Relaxed structures: MgZnO2

In MgZnO2, every Zn atom was replaced by Co or Cu. Each began in the structure of MgZnO2, and the atoms and the lattice relaxed within its symmetry.

MgCoO2 (Pmn21), spin-polarized, relaxed in PBEsol (VASP):
{"group": "Pmn2_1", "cell": {"a": 3.242, "b": 5.587, "c": 5.11}, "sites": [["Co", "2a", 0, 0.0784, 0.0052], ["Mg", "2a", 0, 0.4179, 0.4992], ["O", "2a", 0, 0.083, 0.6214], ["O", "2a", 0, 0.4157, 0.1135]]}
